Orthorhombic TiNbRu2Al2 from first principles

TiNbRu2Al2 was built from TiTaRu2Al2 (Pmm2; itself made from TiAl2 by substitution) by replacing Ta by Nb.

Method
The geometry is from PBEsol (Quantum ESPRESSO, 50 Ry cutoff) under symmetry constraints. Single-point runs followed with r2SCAN (VASP). Values from the machine-learned potential MACE-MPA-0 and revPBE (VASP) follow a separate relaxation.

Computing times, on virtual CPUs of a shared server
Method | k-points | One run
PBEsol (Quantum ESPRESSO) | 10×7×3 | 11 min on 8 CPUs
revPBE (VASP) | 10×7×3 | not given
r2SCAN (VASP) | 10×7×3 | not given
MACE-MPA-0 | n/a | under 1 s on 1 CPU
One run is the wall time to compute the 12-atom cell from scratch, at fixed geometry with those k-points, plus any analysis of its bands, orbitals and charges, which differs between methods.

The density of states is a broadened average over interpolated bands, and can be 20% or more from the value at the Fermi level itself.

Properties
Method | Formation energy (eV/atom) | Volume per atom (Å³) | Bulk modulus (GPa) | Density of states within 0.4 eV of E_F (states/eV per atom)
PBEsol | −0.410 | 14.74 | n/a | 0.57
MACE-MPA-0 | −0.442 | 15.06 | 197 | n/a
r2SCAN | n/a | n/a | n/a | 0.52
revPBE | −0.405 | 15.43 | n/a | 0.61

It has no band gap in PBEsol.

Stability
At 0 K, MACE-MPA-0 finds no imaginary vibration in a supercell of 48 atoms.

Structure
The crystal is orthorhombic (Pmm2). Its primitive cell in extended XYZ format, in Å:
12
Lattice="3.0988 0 0 0 4.3118 0 0 0 13.2337" pbc="T T T"
Al 0 2.156 0.096
Al 1.549 2.156 11.12
Al 1.549 2.156 6.583
Al 0 2.156 8.928
Ti 0 0 11.101
Ti 0 0 2.058
Ru 1.549 0 0.018
Ru 1.549 2.156 2.219
Ru 0 0 6.494
Ru 0 2.156 4.393
Nb 1.549 0 4.393
Nb 1.549 0 8.766